Relaxed structures: MgCdZn4O6

One point defect at a time was put into MgCdZn4O6: Zn vacancy (site 1 of 4); Zn vacancy (site 3 of 4). The perfect cell has 36 atoms. Its lattice was held, and the atoms relaxed.

MgCdZn4O6 (P3m1), relaxed in PBE (VASP):
{"group": "P3m1", "cell": {"a": 3.335, "c": 16.278}, "sites": [["Cd", "1b", "1/3", "2/3", 0.8372], ["Mg", "1c", "2/3", "1/3", 0.332], ["O", "1b", "1/3", "2/3", 0.2972], ["O", "1b", "1/3", "2/3", 0.6164], ["O", "1b", "1/3", "2/3", 0.9755], ["O", "1c", "2/3", "1/3", 0.1366], ["O", "1c", "2/3", "1/3", 0.4542], ["O", "1c", "2/3", "1/3", 0.776], ["Zn", "1b", "1/3", "2/3", 0.1745], ["Zn", "1b", "1/3", "2/3", 0.4934], ["Zn", "1c", "2/3", "1/3", 0.0133], ["Zn", "1c", "2/3", "1/3", 0.6543]]}

A neutral Zn vacancy (site 1 of 4) in MgCdZn4O6 (P3m1), 36-atom cell, spin-polarized, relaxed in PBE (VASP):
{"group": "P31m", "cell": {"a": 5.777, "c": 16.278}, "sites": [["Cd", "1a", 0, 0, 0.8401], ["Cd", "2b", "1/3", "2/3", 0.835], ["Mg", "3c", 0, 0.6643, 0.3322], ["O", "1a", 0, 0, 0.3218], ["O", "1a", 0, 0, 0.611], ["O", "1a", 0, 0, 0.9763], ["O", "2b", "1/3", "2/3", 0.2982], ["O", "2b", "1/3", "2/3", 0.6178], ["O", "2b", "1/3", "2/3", 0.9709], ["O", "3c", 0, 0.6192, 0.1326], ["O", "3c", 0, 0.6581, 0.4567], ["O", "3c", 0, 0.6717, 0.7742], ["Zn", "1a", 0, 0, 0.4836], ["Zn", "2b", "1/3", "2/3", 0.1761], ["Zn", "2b", "1/3", "2/3", 0.4945], ["Zn", "3c", 0, 0.6656, 0.0146], ["Zn", "3c", 0, 0.6715, 0.6527]]}

A neutral Zn vacancy (site 3 of 4) in MgCdZn4O6 (P3m1), 36-atom cell, spin-polarized, relaxed in PBE (VASP):
{"group": "P31m", "cell": {"a": 5.777, "c": 16.278}, "sites": [["Cd", "1a", 0, 0, 0.8335], ["Cd", "2b", "1/3", "2/3", 0.8396], ["Mg", "3c", 0, 0.6639, 0.3311], ["O", "1a", 0, 0, 0.2989], ["O", "1a", 0, 0, 0.63], ["O", "1a", 0, 0, 0.9719], ["O", "2b", "1/3", "2/3", 0.2935], ["O", "2b", "1/3", "2/3", 0.6189], ["O", "2b", "1/3", "2/3", 0.976], ["O", "3c", 0, 0.6021, 0.4505], ["O", "3c", 0, 0.6605, 0.7769], ["O", "3c", 0, 0.6693, 0.1351], ["Zn", "1a", 0, 0, 0.1762], ["Zn", "2b", "1/3", "2/3", 0.1726], ["Zn", "2b", "1/3", "2/3", 0.4967], ["Zn", "3c", 0, 0.6698, 0.013], ["Zn", "3c", 0, 0.6702, 0.6546]]}
